Nb2RhAl3 (P63/mmc)

The starting structure is a calculated one from the Open Quantum Materials Database.

Structure relaxed by r2SCAN in our DFT code. Also run on that structure: the hybrid HSE06 (our DFT code). Relaxed separately: PBEsol (our DFT code) and the machine-learned potential PET-OMat-S.

Computing times, on virtual CPUs of a shared AMD EPYC server
Method | k-points | One run
r2SCAN (our DFT code) | 7×7×4 | 38 s on 1 CPU
r2SCAN (VASP) | 7×7×4 | not given
PBEsol (our DFT code) | 7×7×4 | 24 s on 1 CPU
MS0 (VASP) | 7×7×4 | not given
r2SCAN+SOC (our DFT code) | 7×7×4 | 57 s on 2 CPUs
HSE06 (our DFT code) | 7×7×4 | 85 s on 6 CPUs
HSE12 (our DFT code) | 7×7×4 | 53 s on 6 CPUs
PET-OMat-S | n/a | under 1 s on 1 CPU
PBEsol+DMFT (w2dynamics) | 8×8×4 | not given
One run is the wall time to compute the 12-atom cell from scratch, at fixed geometry with those k-points, plus any analysis of its bands, orbitals and charges, which differs between methods. DMFT's k-points and times are for primitive cells, which can have fewer atoms, and one run covers its bands and all the iterations of its loop.

HSE06 tends to make a metal's bands too wide and its moments too large, so a GGA is often nearer to measurement. The density of states is a broadened average over interpolated bands, and can be 20% or more from the value at the Fermi level itself.

Formation energy (eV/atom): r2SCAN gives −0.680, PBEsol gives −0.603, PET-OMat-S gives −0.601
Volume per atom (Å³): r2SCAN gives 15.41, PBEsol gives 15.21, PET-OMat-S gives 15.69
Bulk modulus (GPa): PBEsol gives 175, PET-OMat-S gives 152
Density of states within 0.4 eV of E_F (states/eV per atom): r2SCAN gives 0.56, HSE06 gives 0.46, PBEsol gives 0.57
Shear modulus (GPa): PBEsol gives 100, PET-OMat-S gives 95
Debye temperature from elasticity (K): PBEsol gives 516, PET-OMat-S gives 504
Highest phonon at Γ (cm⁻¹): PBEsol gives 514, PET-OMat-S gives 499

It has no band gap in r2SCAN. It has none in HSE06 or HSE12 either. Dynamical mean-field theory (PBEsol+DMFT in w2dynamics; U = 3 eV and J = 0.48 eV on Nb d; U = 4.5 eV and J = 0.67 eV on Rh d) describes the paramagnet at 600 K. Such results depend on U and J. The paramagnet is a Fermi liquid. It has a mass enhancement of 1.1 and no large unscreened d moment.

At 0 K, PBEsol finds no imaginary vibration at the zone centre.

The crystal is hexagonal, P63/mmc (No. 194), with a = 5.203 Å, c = 7.888 Å. Its sites are Al 6h (0.3389, 0.1694, 1/4); Nb 4f (1/3, 2/3, 0.072); Rh 2a (0, 0, 0).